Crystal record: YTi2NbO8 (I-4)

This crystal was modelled from YSi2NbO8 (I-4; itself made from HfGeO4 by substitution) by replacing Si by Ti.

Structure relaxed by PBEsol in the program GPAW. Also run on that structure: r2SCAN (VASP). Relaxed separately: the machine-learned potential MACE-MPA-0.

Computing times, on virtual CPUs of a shared server
Method | k-points | One run
PBEsol (GPAW) | 6×6×6 | 3.2 min on 6 CPUs
r2SCAN (VASP) | 6×6×6 | not given
MACE-MPA-0 | n/a | under 1 s on 1 CPU
One run is the wall time to compute the 12-atom cell from scratch, at fixed geometry with those k-points, plus any analysis of its bands, orbitals and charges, which differs between methods.

A machine-learned potential finds that this structure, once disturbed, distorts and gains at least 21 meV per atom.

The crystal is tetragonal (I-4). Its primitive cell in POSCAR format:
YTi2NbO8
1.0
-4.9388 0 0
0 0 -4.9388
2.4694 -5.2874 2.4694
O Ti Y Nb
8 2 1 1
Direct
0.1272 0.5558 0.6547
0.8305 0.2651 0.1868
0.3564 0.9217 0.1868
0.5275 0.0989 0.6547
0.7349 0.6436 0.8132
0.9011 0.8728 0.3453
0.4442 0.4725 0.3453
0.0783 0.1695 0.8132
0 0 0
0.25 0.75 0.5
0.5 0.5 0
0.75 0.25 0.5

At 0 K, local-orbital PBE in the program CP2K finds it unstable against strain.

Band gap (eV): PBEsol gives 2.46, r2SCAN gives 2.86
Formation energy (eV/atom): PBEsol gives −3.102, MACE-MPA-0 gives −3.126
Volume per atom (Å³): PBEsol gives 10.75, MACE-MPA-0 gives 11.44
Harmonic-mean hole mass (m_e): PBEsol gives 1.82, r2SCAN gives 1.92
Highest TO phonon at Γ (cm⁻¹): MACE-MPA-0 gives 737

In PBEsol the gap is direct; the valence edge is mainly O p; the conduction edge is mainly Nb d and Ti d.